Relaxed structures: Ba3Cr2S6

One point defect at a time was put into Ba3Cr2S6: Cr vacancy (site 2 of 2); Ba vacancy; Ba interstitial. The perfect cell has 44 atoms. Its lattice was held, and the atoms relaxed.

A neutral Cr vacancy (site 2 of 2) in Ba3Cr2S6 (R-3c), 44-atom cell, spin-polarized, not the ground state, relaxed in r2SCAN:
{"group": "R-3", "cell": {"a": 11.892, "c": 25.788}, "sites": [["Ba", "18f", 0.002, 0.3898, 0.8729], ["Ba", "18f", 0.0068, 0.6136, 0.6259], ["Cr", "3b", 0, 0, 0.5], ["Cr", "6c", 0, 0, 0.118], ["Cr", "6c", 0, 0, 0.2494], ["Cr", "6c", 0, 0, 0.3743], ["S", "18f", 0.0322, 0.8634, 0.5616], ["S", "18f", 0.033, 0.1708, 0.8097], ["S", "18f", 0.0336, 0.856, 0.0669], ["S", "18f", 0.034, 0.1708, 0.3113]]}

A neutral Cr vacancy (site 2 of 2) in Ba3Cr2S6 (R-3c), 44-atom cell, spin-polarized, not the ground state, relaxed in PBEsol:
{"group": "R-3", "cell": {"a": 11.673, "c": 25.333}, "sites": [["Ba", "18f", 0.0013, 0.3891, 0.8729], ["Ba", "18f", 0.0077, 0.6136, 0.6258], ["Cr", "3b", 0, 0, 0.5], ["Cr", "6c", 0, 0, 0.1186], ["Cr", "6c", 0, 0, 0.2496], ["Cr", "6c", 0, 0, 0.3743], ["S", "18f", 0.0299, 0.8622, 0.5619], ["S", "18f", 0.0318, 0.1687, 0.8104], ["S", "18f", 0.0319, 0.8554, 0.0671], ["S", "18f", 0.0329, 0.1702, 0.3116]]}

A neutral Ba vacancy in Ba3Cr2S6 (R-3c), 44-atom cell, spin-polarized, not the ground state, relaxed in r2SCAN:
{"group": "C2", "cell": {"a": 18.512, "b": 11.892, "c": 11.001, "beta": 119.61}, "sites": [["Ba", "2a", 0, 0.4874, 0], ["Ba", "4c", 0.0566, 0.1796, 0.8531], ["Ba", "4c", 0.0569, 0.6902, 0.3706], ["Ba", "4c", 0.1873, 0.0657, 0.3914], ["Ba", "4c", 0.1938, 0.5655, 0.8852], ["Ba", "4c", 0.2493, 0.7602, 0.2496], ["Cr", "2a", 0, 0.8687, 0], ["Cr", "2b", 0, 0.3792, 0.5], ["Cr", "4c", 0.125, 0.8742, 0.8739], ["Cr", "4c", 0.1253, 0.377, 0.3765], ["Cr", "4c", 0.2492, 0.8736, 0.7501], ["S", "4c", 0.0182, 0.9278, 0.2226], ["S", "4c", 0.0205, 0.4321, 0.733], ["S", "4c", 0.0786, 0.7194, 0.966], ["S", "4c", 0.08, 0.2279, 0.4714], ["S", "4c", 0.1162, 0.2738, 0.1757], ["S", "4c", 0.1206, 0.7719, 0.6826], ["S", "4c", 0.1331, 0.974, 0.0761], ["S", "4c", 0.1359, 0.4804, 0.575], ["S", "4c", 0.1698, 0.5313, 0.2818], ["S", "4c", 0.1734, 0.0241, 0.7852], ["S", "4c", 0.2278, 0.3184, 0.0128], ["S", "4c", 0.2298, 0.82, 0.5182]]}

A neutral Ba vacancy in Ba3Cr2S6 (R-3c), 44-atom cell, spin-polarized, not the ground state, relaxed in PBEsol:
{"group": "C2", "cell": {"a": 18.183, "b": 11.673, "c": 10.804, "beta": 119.65}, "sites": [["Ba", "2a", 0, 0.4882, 0], ["Ba", "4c", 0.0568, 0.6906, 0.3698], ["Ba", "4c", 0.0569, 0.1791, 0.854], ["Ba", "4c", 0.187, 0.0647, 0.3913], ["Ba", "4c", 0.194, 0.5665, 0.8852], ["Ba", "4c", 0.2496, 0.76, 0.2495], ["Cr", "2a", 0, 0.87, 0], ["Cr", "2b", 0, 0.3793, 0.5], ["Cr", "4c", 0.1249, 0.3764, 0.3761], ["Cr", "4c", 0.1252, 0.8746, 0.8742], ["Cr", "4c", 0.2497, 0.373, 0.2485], ["S", "4c", 0.0181, 0.9287, 0.2236], ["S", "4c", 0.0204, 0.4335, 0.7317], ["S", "4c", 0.0781, 0.7193, 0.9648], ["S", "4c", 0.0782, 0.2273, 0.4694], ["S", "4c", 0.1155, 0.2745, 0.1741], ["S", "4c", 0.1203, 0.7747, 0.6809], ["S", "4c", 0.1336, 0.9734, 0.0777], ["S", "4c", 0.1356, 0.4785, 0.5758], ["S", "4c", 0.1709, 0.5304, 0.2832], ["S", "4c", 0.1741, 0.0248, 0.7859], ["S", "4c", 0.2274, 0.3181, 0.0132], ["S", "4c", 0.2305, 0.8178, 0.5196]]}

A neutral Ba interstitial in Ba3Cr2S6 (R-3c), 44-atom cell, spin-polarized, not the ground state, relaxed in r2SCAN:
45
Lattice="0 -6.8658 -8.5959 5.946 -3.4329 8.5959 -5.946 -3.4329 8.5959" pbc="T T T"
Cr 0.135 -6.718 -5.352
S -1.285 -8.114 -3.833
S 1.904 -6.985 -3.715
S -0.609 -5.057 -3.694
Cr 0 -6.837 -2.181
Ba -2.278 -9.716 -1.075
Ba 3.619 -7.457 -1.024
Ba -1.293 -3.487 -1.029
S 0.728 -8.773 -0.925
S -1.885 -6.603 -0.667
S 1.188 -5.416 -0.618
Cr -5.821 -10.297 0.069
Cr -0.251 -6.435 1.096
S -3.989 -9.906 1.577
S 4.942 -8.774 1.577
S -0.402 -1.763 1.703
Ba 2.782 -10.763 1.898
S -1.84 -7.08 2.828
S 0.773 -5.143 2.813
S 1.203 -8.461 2.87
Ba -1.356 -10.255 3.237
Ba 3.707 -6.421 3.227
Ba -2.238 -3.984 3.343
Cr 0.093 -6.902 4.33
Ba 1.317 -3.006 4.83
Ba -3.699 -7.314 5.352
Ba 2.142 -9.733 5.564
S 2.097 -6.72 5.664
S -0.824 -8.61 5.873
S -1.058 -5.313 5.852
S 0.64 -11.986 7.109
S -4.659 -4.867 7.097
S 4.177 -3.8 7.195
Cr -0.92 -6.983 7.585
Ba 1.378 -4.812 7.623
S -0.936 -5.216 9.335
S -1.14 -8.478 9.351
S 2.063 -7.043 9.458
Ba 1.491 -10.216 9.706
Ba -3.665 -6.471 9.676
Cr 0.042 -6.882 10.842
S 0.668 -8.611 12.375
S -1.786 -6.57 12.399
S 1.164 -5.476 12.479
Cr 0.021 -6.9 14.064

A neutral Ba interstitial in Ba3Cr2S6 (R-3c), 44-atom cell, spin-polarized, not the ground state, relaxed in PBEsol:
45
Lattice="0 -6.7392 -8.4442 5.8363 -3.3696 8.4442 -5.8363 -3.3696 8.4442" pbc="T T T"
Cr 0.129 -6.594 -5.242
S -1.282 -7.978 -3.733
S 1.855 -6.885 -3.612
S -0.629 -4.957 -3.612
Cr -0.012 -6.685 -2.135
Ba -2.278 -9.53 -1.053
Ba 3.596 -7.31 -1.016
Ba -1.249 -3.397 -0.978
S 0.644 -8.498 -0.697
S -1.796 -6.417 -0.567
S 1.2 -5.357 -0.585
Cr -5.71 -10.105 0.097
Cr -0.011 -6.747 1.027
S -3.915 -9.754 1.579
S 4.871 -8.591 1.565
S -0.399 -1.732 1.714
Ba 2.758 -10.573 1.871
S 0.645 -5.083 2.623
S 1.157 -8.202 2.701
S -1.773 -7.033 2.722
Ba -1.346 -10.108 3.205
Ba 3.667 -6.26 3.159
Ba -2.237 -3.931 3.252
Cr 0.064 -6.74 4.22
Ba 1.225 -2.992 4.698
Ba -3.625 -7.199 5.252
Ba 2.151 -9.506 5.473
S 2.036 -6.525 5.526
S -1.06 -5.198 5.731
S -0.773 -8.436 5.752
S 0.665 -11.76 6.987
S -4.598 -4.793 6.975
S 4.092 -3.693 7.084
Cr -0.878 -6.837 7.442
Ba 1.337 -4.662 7.495
S -1.111 -8.311 9.167
S 1.992 -6.895 9.241
S -0.936 -5.107 9.162
Ba 1.462 -10.041 9.544
Ba -3.599 -6.341 9.485
Cr 0.033 -6.737 10.649
S 0.677 -8.436 12.151
S -1.78 -6.477 12.177
S 1.12 -5.344 12.264
Cr 0.027 -6.765 13.846
